Crystal record: B3N2As (C222)

B3N2As was modelled from B3N2P (C222; itself made from BN by substitution) by replacing P by As.

How was it computed?
Our DFT code relaxed the cell in r2SCAN, with our DFT code's soft PAW datasets, plane waves to 500 eV, Gaussian smearing of 0.02 eV. That geometry also served for G0W0@r2SCAN (VASP).

Computing times, on virtual CPUs of a shared AMD EPYC server
Method | k-points | One run
r2SCAN (our DFT code) | 6×6×6 | 55 s on 1 CPU
r2SCAN (VASP) | 6×6×6 | not given
revTPSS (VASP) | 6×6×6 | not given
HLE17 (VASP) | 6×6×6 | not given
HSE06 (VASP) | 4×4×3 | not given
HSEsol (our DFT code) | 4×4×3 | 53 s on 1 CPU
G0W0@r2SCAN (VASP) | 4×4×4 | not given
evGW@r2SCAN (VASP) | 3×3×3 | not given
One run is the wall time to compute the 12-atom cell from scratch, at fixed geometry with those k-points, plus any analysis of its bands, orbitals and charges, which differs between methods.

The G0W0@r2SCAN gap is rough, as its basis and k-mesh aren't fully converged. For the thermal conductivity, force constants were fitted to randomly displaced supercells, with k-meshes of their own, for the phonons' Boltzmann equation with three-phonon, four-phonon and isotope scattering. The crystal is perfect, ordered and at its 0 K volume, and conduction and scattering by electrons are left out. With r2SCAN or PBEsol, half of about 90 measured crystals came within a fifth and nine in ten within a factor of 2, not counting the softest and most anharmonic, for which no value is given. Where vibrations are sensitive to thermal motion, as here, PBEsol has typically come out a sixth too low. A random alloy can conduct several times less than an ordered one, and tens of times less if its masses differ widely. A learned potential lacks long-range dipole forces, and is typically 10 to 25% from DFT.

Where are the atoms?
Orthorhombic, C222 (No. 21), with a = 4.055 Å, b = 12.086 Å, c = 4.044 Å
B 8l (0.218, 0.5735, 0.237), 4k (1/4, 1/4, 0.179)
N 2a (0, 0, 0), 4g (0, 0.3436, 0), 2c (0, 1/2, 1/2)
As 4h (0, 0.1653, 1/2)

What is known of its stability?
At 0 K, r2SCAN finds no imaginary vibration at the zone centre.

What does the calculation predict?
Band gap (eV): r2SCAN gives 0.96, G0W0@r2SCAN gives 1.75
Formation energy (eV/atom): r2SCAN gives −0.206
Volume per atom (Å³): r2SCAN gives 8.26
Mean lattice thermal conductivity at 300 K (W/(m K)): r2SCAN gives 23.8

In r2SCAN the gap is direct; the valence edge is mainly As p, N p and B p; the conduction edge is mainly B p and N s. evGW@r2SCAN tends to overestimate gaps. The self-consistent evGW@r2SCAN in the program VASP gives a band gap of 1.98 eV. The tight-binding model GFN1-xTB disagrees on the band gap, giving 3.12 eV. PBEsol in our DFT code disagrees on the mean lattice thermal conductivity at 300 K, giving 33.1 W/(m K). The cohesive energies that follow leave out zero-point motion and spin-orbit coupling. Auxiliary-field quantum Monte Carlo (AFQMC, in our DFT code with VASP) gives a cohesive energy of 5.36 ± 0.06 eV/atom at the r2SCAN geometry, while PBEsol gives 5.95, r2SCAN gives 5.35, Hartree-Fock gives 3.22 and the RPA on Hartree-Fock's orbitals gives 4.96.